Relaxed structures: Co2Al5

In Co2Al5, one Co atom in 8 (12-fold site) was replaced by Ru or Pt. All runs used one cell of 28 atoms, in which the atoms and the lattice relaxed.

Ru substituting for Co (12-fold site) in Co2Al5 (P63/mmc), 1 in 8, relaxed in r2SCAN:
{"group": "Amm2", "cell": {"a": 7.583, "b": 7.629, "c": 13.252}, "sites": [["Al", "2a", 0, 0, 0.4686], ["Al", "2b", 0.5, 0, 0.5315], ["Al", "4c", 0.184, 0, 0.8064], ["Al", "4c", 0.245, 0, 0.0012], ["Al", "4c", 0.3106, 0, 0.194], ["Al", "4d", 0, 0.2018, 0.2654], ["Al", "4e", 0.5, 0.2056, 0.7316], ["Al", "8f", 0.1891, 0.2082, 0.5971], ["Al", "8f", 0.3094, 0.2076, 0.4031], ["Co", "2a", 0, 0, 0.1265], ["Co", "2a", 0, 0, 0.6664], ["Co", "2b", 0.5, 0, 0.3333], ["Co", "4d", 0, 0.1921, 0.9368], ["Co", "4e", 0.5, 0.1902, 0.0641], ["Ru", "2b", 0.5, 0, 0.874]]}

Ru substituting for Co (12-fold site) in Co2Al5 (P63/mmc), 1 in 8, relaxed in PBEsol:
{"group": "Amm2", "cell": {"a": 7.579, "b": 7.626, "c": 13.242}, "sites": [["Al", "2a", 0, 0, 0.4679], ["Al", "2b", 0.5, 0, 0.5321], ["Al", "4c", 0.1847, 0, 0.8058], ["Al", "4c", 0.2448, 0, 0.0013], ["Al", "4c", 0.3101, 0, 0.1945], ["Al", "4d", 0, 0.2006, 0.2659], ["Al", "4e", 0.5, 0.2042, 0.7311], ["Al", "8f", 0.1898, 0.2077, 0.5973], ["Al", "8f", 0.309, 0.2072, 0.4028], ["Co", "2a", 0, 0, 0.1266], ["Co", "2a", 0, 0, 0.6663], ["Co", "2b", 0.5, 0, 0.3334], ["Co", "4d", 0, 0.1921, 0.9368], ["Co", "4e", 0.5, 0.19, 0.0639], ["Ru", "2b", 0.5, 0, 0.8744]]}

Pt substituting for Co (12-fold site) in Co2Al5 (P63/mmc), 1 in 8, relaxed in r2SCAN:
{"group": "Amm2", "cell": {"a": 7.578, "b": 7.67, "c": 13.261}, "sites": [["Al", "2a", 0, 0, 0.469], ["Al", "2b", 0.5, 0, 0.5287], ["Al", "4c", 0.1919, 0, 0.8063], ["Al", "4c", 0.2574, 0, 0.9981], ["Al", "4c", 0.3219, 0, 0.1929], ["Al", "4d", 0, 0.2167, 0.2681], ["Al", "4e", 0.5, 0.2033, 0.7351], ["Al", "8f", 0.1954, 0.2022, 0.5963], ["Al", "8f", 0.3104, 0.2088, 0.4024], ["Co", "2a", 0, 0, 0.6674], ["Co", "2b", 0.5, 0, 0.3347], ["Co", "2b", 0.5, 0, 0.872], ["Co", "4d", 0, 0.1904, 0.9375], ["Co", "4e", 0.5, 0.1909, 0.0638], ["Pt", "2a", 0, 0, 0.1293]]}

Pt substituting for Co (12-fold site) in Co2Al5 (P63/mmc), 1 in 8, relaxed in PBEsol:
{"group": "Amm2", "cell": {"a": 7.577, "b": 7.664, "c": 13.251}, "sites": [["Al", "2a", 0, 0, 0.4681], ["Al", "2b", 0.5, 0, 0.5295], ["Al", "4c", 0.1924, 0, 0.8058], ["Al", "4c", 0.258, 0, 0.9981], ["Al", "4c", 0.321, 0, 0.1936], ["Al", "4d", 0, 0.2148, 0.2686], ["Al", "4e", 0.5, 0.2017, 0.7346], ["Al", "8f", 0.1958, 0.2017, 0.5966], ["Al", "8f", 0.3095, 0.2081, 0.4022], ["Co", "2a", 0, 0, 0.6674], ["Co", "2b", 0.5, 0, 0.335], ["Co", "2b", 0.5, 0, 0.8718], ["Co", "4d", 0, 0.1904, 0.9377], ["Co", "4e", 0.5, 0.1911, 0.0641], ["Pt", "2a", 0, 0, 0.1282]]}
